Relaxed structures: W3MoO12

Biaxial strain was applied to W3MoO12 in the (001) plane. Positive strain is tensile. The atoms and the rest of the lattice relaxed, so that the only stress is the imposed one.

W3MoO12 (P4mm), -1.5% biaxial strain in the (001) plane, relaxed in PBEsol (VASP):
{"group": "P4mm", "cell": {"a": 5.241, "c": 7.997}, "sites": [["Mo", "1b", 0.5, 0.5, 0.4597], ["O", "1a", 0, 0, 0.2586], ["O", "1a", 0, 0, 0.7579], ["O", "1b", 0.5, 0.5, 0.2441], ["O", "1b", 0.5, 0.5, 0.7421], ["O", "4d", 0.2502, 0.2502, 0.0009], ["O", "4d", 0.2509, 0.2509, 0.4992], ["W", "1a", 0, 0, 0.0389], ["W", "1a", 0, 0, 0.5379], ["W", "1b", 0.5, 0.5, 0.9603]]}

W3MoO12 (P4mm), -0.75% biaxial strain in the (001) plane, relaxed in PBEsol (VASP):
{"group": "P4mm", "cell": {"a": 5.281, "c": 7.932}, "sites": [["Mo", "1b", 0.5, 0.5, 0.463], ["O", "1a", 0, 0, 0.2575], ["O", "1a", 0, 0, 0.7569], ["O", "1b", 0.5, 0.5, 0.245], ["O", "1b", 0.5, 0.5, 0.7432], ["O", "4d", 0.2501, 0.2501, 0.001], ["O", "4d", 0.2509, 0.2509, 0.4993], ["W", "1a", 0, 0, 0.0353], ["W", "1a", 0, 0, 0.5344], ["W", "1b", 0.5, 0.5, 0.9637]]}

W3MoO12 (P4mm), +0.75% biaxial strain in the (001) plane, relaxed in PBEsol (VASP):
{"group": "P4mm", "cell": {"a": 5.36, "c": 7.828}, "sites": [["Mo", "1b", 0.5, 0.5, 0.4693], ["O", "1a", 0, 0, 0.2553], ["O", "1a", 0, 0, 0.7548], ["O", "1b", 0.5, 0.5, 0.2472], ["O", "1b", 0.5, 0.5, 0.7455], ["O", "4d", 0.2501, 0.2501, 0.001], ["O", "4d", 0.2507, 0.2507, 0.4994], ["W", "1a", 0, 0, 0.0285], ["W", "1a", 0, 0, 0.5279], ["W", "1b", 0.5, 0.5, 0.9701]]}

W3MoO12 (P4mm), +1.5% biaxial strain in the (001) plane, relaxed in PBEsol (VASP):
{"group": "P4mm", "cell": {"a": 5.4, "c": 7.785}, "sites": [["Mo", "1b", 0.5, 0.5, 0.4722], ["O", "1a", 0, 0, 0.2542], ["O", "1a", 0, 0, 0.7539], ["O", "1b", 0.5, 0.5, 0.2482], ["O", "1b", 0.5, 0.5, 0.7466], ["O", "4d", 0.2501, 0.2501, 0.001], ["O", "4d", 0.2507, 0.2507, 0.4995], ["W", "1a", 0, 0, 0.0253], ["W", "1a", 0, 0, 0.5248], ["W", "1b", 0.5, 0.5, 0.973]]}

W3MoO12 (P4mm), +1.5% biaxial strain in the (001) plane, other dimensions held, relaxed in PBEsol (VASP):
{"group": "P4mm", "cell": {"a": 5.4, "c": 7.877}, "sites": [["Mo", "1b", 0.5, 0.5, 0.4703], ["O", "1a", 0, 0, 0.253], ["O", "1a", 0, 0, 0.7525], ["O", "1b", 0.5, 0.5, 0.2496], ["O", "1b", 0.5, 0.5, 0.748], ["O", "4d", 0.2501, 0.2501, 0.0009], ["O", "4d", 0.2506, 0.2506, 0.4993], ["W", "1a", 0, 0, 0.0275], ["W", "1a", 0, 0, 0.5269], ["W", "1b", 0.5, 0.5, 0.9711]]}
